Magnetic moments of KMnMo2O8 (C2/m)

The starting structure is that of KFeMo2O8 (P-3m1), with Fe replaced by Mn.

Method
VASP relaxed the atoms and the lattice in PBE+U, with PBE PAW potentials (O, K_sv, Mn_pv, Mo_pv), a 520 eV cutoff, Gaussian smearing of 0.05 eV, U = 3.9 eV on Mn d, U = 4.38 eV on Mo d and 5×5×5 k-points along the computed cell's own vectors. r2SCAN was run once at that geometry, with no U, from the same starting spins. The spins are collinear and spin–orbit coupling is left out, so no moment has an orbital part. An atom's moment is the part within a sphere round it, so the atoms' moments needn't add up to the cell's. In a test, such moments on V to Ni lay typically 0.2 to 0.4 μB from measured ordered moments. In a test, a search of spin orders like the one below ended with antiparallel spins for three in four known antiferromagnets, and with parallel ones for seven in eight ferromagnets.

Computing times, on virtual CPUs of a shared Intel Xeon server
Method | k-points | Work | Runs | Total CPU time
PBE+U (VASP) | 5×5×5 | 1 cell of 24 atoms, relaxed | 17 | 13 h
r2SCAN (VASP) | 5×5×5 | 1 cell of 24 atoms, fixed geometry | 1 | 2.9 h
A total includes any relaxation, mostly from another method's geometry, and further runs for band edges, spin states, other properties or references, whose cells and meshes can differ.

A machine-learned potential finds that the relaxed structure, once disturbed, distorts and gains about 17 meV per atom or more. The PBE+U formation energy is against the pure elements, each relaxed by the same method but with no U on Mn or Mo. It includes the fitted corrections of Wang et al. (2021) that the Materials Project uses: −0.687 eV for each O, −1.668 eV for each Mn and −3.202 eV for each Mo. In a test on known compounds, such values lay typically 0.05 eV per atom from measured enthalpies, and over 0.18 in one case of ten. It doesn't show whether the crystal is stable against other compounds.

Results
Property | Method and value
Net spin moment of the 24-atom cell | PBE+U gives 0.00 μB, r2SCAN gives 0.00 μB
Formation energy | PBE+U gives −2.120 eV/atom
Volume | PBE+U gives 17.57 Å³ per atom

In PBE+U the state given has antiparallel spins that cancel, and a gap at the computed k-points. Its spins started with sizes of 5 μB on Mn. The cell was doubled to hold this order. The crystal was first relaxed from a start with parallel spins, and two other patterns of signs were then tried at that geometry. The lower lay 197 meV per atom of Mn below the first state, so it was relaxed in its turn and is the one given. The first had parallel spins, with a net moment of 8.00 μB for this cell. An order that wasn't tried may lie lower. The relaxation kept the symmetry of the atoms and their starting spins. Any distortions of under 0.02 Å were then averaged out. The crystal started in the space group P-3m1 and ended in C2/m. That change may belong to this one state at 0 K, and need not be seen in a sample.

Structure
The crystal is monoclinic (C2/m). Its 24-atom cell in extended XYZ format, in Å:
24
Lattice="-5.7582 0 0 2.8791 -5.1324 -7.4563 2.8791 -4.8311 7.251" pbc="T T T"
O 0 -3.388 -0.296
O 0 -6.575 0.09
O 2.879 -6.314 4.851
O -1.457 -4.079 -2.616
O -1.457 -5.884 2.41
O -2.879 -3.649 -5.056
O 1.457 -4.079 -2.616
O 1.457 -5.884 2.41
O 2.879 -8.37 -0.398
O -2.879 -1.593 0.193
O 2.879 -6.465 -2.503
O -1.457 -3.929 4.738
O -1.457 -6.035 -4.943
O -2.879 -3.498 2.298
O 1.457 -3.929 4.738
O 1.457 -6.035 -4.943
K 0 0 0
K 2.879 -4.982 -0.103
Mn 2.879 -5.057 -3.779
Mn 2.879 -4.906 3.574
Mo 0 -3.27 -2.011
Mo 0 -6.693 1.806
Mo 2.879 -8.252 -2.114
Mo -2.879 -1.712 1.909

Spin moments in μB, in the same order of atoms:
PBE+U: 0.00 0.00 0.03 0.01 −0.01 −0.03 0.01 −0.01 0.00 0.00 −0.03 −0.01 0.01 0.03 −0.01 0.01 0.00 0.00 3.81 −3.81 0.04 −0.04 −0.04 0.04
r2SCAN: 0.00 0.00 0.02 0.02 −0.02 −0.02 0.02 −0.02 0.00 0.00 −0.02 −0.02 0.02 0.02 −0.02 0.02 0.00 0.00 3.68 −3.68 0.04 −0.04 −0.04 0.04